Relaxed structures: Fe5Co3B8

One point defect at a time was put into Fe5Co3B8: B vacancy (site 3 of 8); B vacancy (site 7 of 8). The perfect cell has 32 atoms. Its lattice was held, and the atoms relaxed.

Fe5Co3B8 (Pm), spin-polarized, relaxed in PBEsol:
{"group": "Pm", "cell": {"a": 6.514, "b": 2.988, "c": 6.542, "beta": 106.26}, "sites": [["B", "1a", 0.0419, 0, 0.0757], ["B", "1a", 0.4225, 0, 0.9552], ["B", "1a", 0.5418, 0, 0.5795], ["B", "1a", 0.9254, 0, 0.4602], ["B", "1b", 0.0839, 0.5, 0.5479], ["B", "1b", 0.452, 0.5, 0.422], ["B", "1b", 0.5796, 0.5, 0.0405], ["B", "1b", 0.9536, 0.5, 0.9178], ["Co", "1a", 0.0994, 0, 0.7786], ["Co", "1a", 0.2226, 0, 0.3986], ["Co", "1a", 0.7229, 0, 0.901], ["Fe", "1a", 0.5984, 0, 0.2784], ["Fe", "1b", 0.2755, 0.5, 0.0988], ["Fe", "1b", 0.4025, 0.5, 0.7238], ["Fe", "1b", 0.7774, 0.5, 0.5964], ["Fe", "1b", 0.9006, 0.5, 0.2258]]}

A neutral B vacancy (site 3 of 8) in Fe5Co3B8 (Pm), 32-atom cell, spin-polarized, relaxed in PBEsol:
31
Lattice="0 -5.9762 0 6.5141 0 0.0366 -1.8665 2.9881 6.2698" pbc="T T T"
B 3.708 -1.494 0.27
B 0.129 -2.99 0.476
B 0.129 0.002 0.476
Fe 1.669 -4.482 0.591
Fe 1.624 -1.494 0.623
Fe 5.437 -4.482 1.465
Fe 5.441 -1.494 1.452
Fe 3.401 -3.009 1.738
Fe 3.401 0.021 1.738
Co 0.721 -2.991 2.492
Co 0.721 0.003 2.492
B 2.18 -4.482 2.633
B 2.156 -1.494 2.657
B 5.184 -2.984 2.935
B 5.184 -0.004 2.935
B -0.474 -1.494 3.446
B -0.472 1.494 3.449
B 2.446 -2.988 3.659
B 2.446 0 3.659
Fe 3.928 -1.494 3.775
Fe 3.943 1.494 3.762
Fe 1.282 1.494 4.543
Fe 1.253 -1.494 4.59
Co -0.816 -2.988 4.893
Co -0.816 0 4.893
Co 3.002 -2.979 5.703
Co 3.002 -0.009 5.703
B 4.46 -1.494 5.799
B 4.472 1.494 5.796
B 0.961 -2.986 5.991
B 0.961 -0.002 5.991

A neutral B vacancy (site 7 of 8) in Fe5Co3B8 (Pm), 32-atom cell, spin-polarized, relaxed in PBEsol:
31
Lattice="0 -5.9762 0 6.5141 0 0.0366 -1.8665 2.9881 6.2698" pbc="T T T"
B 3.694 -4.482 0.265
B 3.701 -1.494 0.282
B 0.129 -2.984 0.474
B 0.129 -0.004 0.474
Fe 1.601 -4.482 0.65
Fe 1.627 -1.494 0.619
Fe 5.444 -1.494 1.446
Fe 5.447 -4.482 1.475
Fe 3.379 -3.014 1.776
Fe 3.379 0.026 1.776
Co 0.705 -2.975 2.495
Co 0.705 -0.013 2.495
B 2.103 -4.482 2.685
B 2.153 -1.494 2.66
B 5.199 -3.01 2.938
B 5.199 0.022 2.938
B -0.475 -1.494 3.444
B 2.441 -2.99 3.654
Fe 3.954 -1.494 3.744
B 2.441 0.002 3.654
Fe 3.992 1.494 3.749
Fe 1.269 -1.494 4.547
Fe 1.265 1.494 4.569
Co -0.818 -2.984 4.885
Co -0.818 -0.004 4.885
Co 3.024 -2.993 5.675
Co 3.024 0.005 5.675
B 4.497 -1.494 5.779
B 4.529 1.494 5.756
B 0.96 -2.983 6
B 0.96 -0.005 6
